Relaxed structures: ZrHfSiO6

In ZrHfSiO6, a fraction x of the Hf atoms was replaced by Pb. Every composition used one cell of 18 atoms with 2 of these sites, and the atoms and the lattice relaxed.

ZrPbSiO6 (P2), relaxed in PBEsol (VASP):
{"group": "P2", "cell": {"a": 5.676, "b": 6.418, "c": 5.807, "beta": 116.91}, "sites": [["O", "2e", 0.1973, 0.8329, 0.8139], ["O", "2e", 0.2311, 0.1891, 0.3832], ["O", "2e", 0.4717, 0.4759, 0.2587], ["Pb", "1b", 0, 0.0187, 0.5], ["Si", "1d", 0.5, 0.3313, 0.5], ["Zr", "1c", 0.5, 0.6541, 0]]}
